Monoclinic Ti6CoNi5 from first principles

Ti6CoNi5 was built from TiCo (Immm) by replacing 83.3% of the Co by Ni in an ordered pattern.

Structure relaxed by r2SCAN in the program VASP. Also run on that structure: vdW-DF2 (VASP). Relaxed separately: PBEsol (VASP) and the machine-learned potential MACE-MPA-0.

Computing times, on virtual CPUs of a shared Intel Xeon server
Method | k-points | One run
r2SCAN (VASP) | 7×7×7 | 8.9 min on 16 CPUs
PBEsol (VASP) | 7×7×7 | 3.1 min on 12 CPUs
vdW-DF2 (VASP) | 7×7×7 | 5.7 min on 6 CPUs
MACE-MPA-0 | n/a | under 1 s on 1 CPU
One run is the wall time to compute the 12-atom cell from scratch, at fixed geometry with those k-points, plus any analysis of its bands, orbitals and charges, which differs between methods.

A machine-learned potential finds that this structure, once disturbed, distorts and gains at least 12 meV per atom. The properties listed below are for a state with no moment on Co or Ni. vdW-DF2 is the second nonlocal van der Waals functional, made for molecules. The density of states is a broadened average over interpolated bands, and can be 20% or more from the value at the Fermi level itself.

Property | r2SCAN | PBEsol | MACE-MPA-0 | vdW-DF2
Formation energy (eV/atom) | −0.358 | −0.377 | −0.350 | n/a
Volume per atom (Å³) | 13.54 | 13.26 | 13.85 | n/a
Bulk modulus (GPa) | n/a | n/a | 147 | n/a
Density of states within 0.4 eV of E_F (states/eV per atom) | 0.83 | 0.98 | n/a | 1.07

It has no band gap in r2SCAN, and the states at the Fermi level are mainly Ti d and Ni d. The force field EAM has no result, as it relaxes the crystal to another structure.

At 0 K, MACE-MPA-0 finds it unstable, with imaginary vibration at the zone centre (down to 82i cm⁻¹).

data_Ti6CoNi5
_symmetry_space_group_name_H-M 'C2/m'
_symmetry_Int_Tables_number 12
_cell_length_a 4.976
_cell_length_b 13.47
_cell_length_c 4.96
_cell_angle_alpha 90
_cell_angle_beta 102.22
_cell_angle_gamma 90
loop_
_atom_site_label
_atom_site_fract_x
_atom_site_fract_y
_atom_site_fract_z
Ti1 0 0 0
Ti2 0 0.5 0.5
Ti3 0.2629 0.3235 0.2462
Co1 0 0 0.5
Ni1 0 0.5 0
Ni2 0.268 0.14 0.2601